Computed properties of In2Ga3BAs6 (Pm)

This crystal was modelled from In5BAs6 (Pm; itself made from InAs by substitution) by replacing 60% of the In by Ga in an ordered pattern.

Method
The geometry is from r2SCAN (VASP, 520 eV cutoff) under symmetry constraints. Single-point runs followed with the hybrid HSE06 (VASP). Values from PBEsol (VASP) follow a separate relaxation.

Computing times, on virtual CPUs of a shared Intel Xeon server
Method | k-points | One run
r2SCAN (VASP) | 3×6×3 | 4.5 min on 2 CPUs
PBEsol (VASP) | 3×6×3 | 3.8 min on 1 CPU
MS2 (VASP) | 3×6×3 | 4.7 min on 2 CPUs
SCAN+rVV10 (VASP) | 3×6×3 | 8.1 min on 2 CPUs
PBEsol0 (VASP) | 2×3×1 | 2 min on 4 CPUs
HSE06 (VASP) | 2×3×1 | 1.9 min on 4 CPUs
One run is the wall time to compute the 12-atom cell from scratch, at fixed geometry with those k-points, plus any analysis of its bands, orbitals and charges, which differs between methods.

Optical values are for the mean permittivity over polarisations, from direct transitions, broadened by 0.1 eV or more, and lack excitons, local fields and phonons. They have a k-mesh of their own (4×8×4), which can leave them a few per cent off. For HSE06 they come from the transitions of r2SCAN, all moved by the difference between the direct gaps, which can jump by a few tenths of an eV where that gap changes its k-point or its bands. The onset of absorption is not the band gap. In tests on known crystals, it was typically 23% too low in PBEsol and 8% too low in r2SCAN, but 9% too high with the hybrid HSE06.

Structure
data_In2Ga3BAs6
_symmetry_space_group_name_H-M 'Pm'
_symmetry_Int_Tables_number 6
_cell_length_a 6.964
_cell_length_b 4.011
_cell_length_c 9.852
_cell_angle_alpha 90
_cell_angle_beta 90.12
_cell_angle_gamma 90
loop_
_atom_site_label
_atom_site_fract_x
_atom_site_fract_y
_atom_site_fract_z
B1 0.1577 0.5 0.4213
As1 0.0225 0 0.9754
As2 0.485 0.5 0.0225
As3 0.3035 0 0.3518
As4 0.1571 0.5 0.6329
As5 0.8661 0.5 0.3478
As6 0.675 0 0.6634
In1 0.8469 0.5 0.0821
Ga1 0.3221 0 0.1013
Ga2 0.0069 0 0.727
Ga3 0.6686 0 0.4175
In2 0.4886 0.5 0.757

Properties
Property | r2SCAN | HSE06 | PBEsol
Band gap (eV) | 0.12 | 0.60 | 0.00
Formation energy (eV/atom) | −0.240 | n/a | −0.099
Volume per atom (Å³) | 22.94 | n/a | 22.75
Onset of strong absorption (10 per μm), in eV | 1.90 | 2.27 | n/a

The r2SCAN gap is so narrow that the bands may be crossed or inverted. The hybrid PBEsol0 in the program VASP disagrees on the band gap, giving 1.14 eV. The tight-binding model GFN1-xTB has no result, as it failed a test of convergence.

Stability
At 0 K, the machine-learned potential PET-OMAD-S finds no imaginary vibration in a supercell of 48 atoms.